Cs3KRb2Au3I3 (Cm)

Cs3KRb2Au3I3 was derived from CsRbAuCl (R3m) by replacing 33.3% of the Rb by K in an ordered pattern, then replacing Cl by I.

The geometry is from r2SCAN (our DFT code, 500 eV cutoff) under symmetry constraints. Single-point runs followed with the hybrid HSE06 (Quantum ESPRESSO). Values from PBEsol (our DFT code) follow a separate relaxation.

Computing times, on virtual CPUs of a shared AMD EPYC server
Method | k-points | One run
r2SCAN (our DFT code) | 3×3×3 | 64 s on 2 CPUs
PBEsol (our DFT code) | 3×3×3 | 74 s on 1 CPU
r2SCAN+D3(BJ) (our DFT code) | 3×3×3 | 69 s on 1 CPU
MS-B86bl (VASP) | 3×3×3 | not given
HSE06 (Quantum ESPRESSO) | 2×2×2 | not given
CAM-B3LYP (our DFT code) | 2×2×2 | 91 s on 2 CPUs
One run is the wall time to compute the 12-atom cell from scratch, at fixed geometry with those k-points, plus any analysis of its bands, orbitals and charges, which differs between methods.

Spin-orbit coupling is left out of the properties listed below, though the crystal holds I. The formation energy's elemental references include the I2 molecule.

data_Cs3KRb2Au3I3
_symmetry_space_group_name_H-M 'Cm'
_symmetry_Int_Tables_number 8
_cell_length_a 8.939
_cell_length_b 15.483
_cell_length_c 8.981
_cell_angle_alpha 90
_cell_angle_beta 109.39
_cell_angle_gamma 90
loop_
_atom_site_label
_atom_site_fract_x
_atom_site_fract_y
_atom_site_fract_z
I1 0.2552 0 0.7451
I2 0.2445 0.3365 0.7435
K1 0.5014 0 0.5041
Rb1 0.4996 0.3339 0.4991
Cs1 0.0109 0 0.0306
Cs2 0.01 0.3315 0.0308
Au1 0.2636 0.163 0.2795
Au2 0.7514 0 0.2773

Band gap (eV): r2SCAN gives 3.36, HSE06 gives 3.63, PBEsol gives 3.01
Formation energy (eV/atom): r2SCAN gives −1.063, PBEsol gives −0.865
Volume per atom (Å³): r2SCAN gives 48.86, PBEsol gives 46.48
Mean static permittivity: r2SCAN gives 5.5, PBEsol gives 6.1

In r2SCAN the gap is nearly direct. CAM-B3LYP typically makes a semiconductor's gap 2.5 eV too wide. The hybrid CAM-B3LYP in our DFT code disagrees on the band gap, giving 6.08 eV.

At 0 K, r2SCAN finds no imaginary vibration at the zone centre.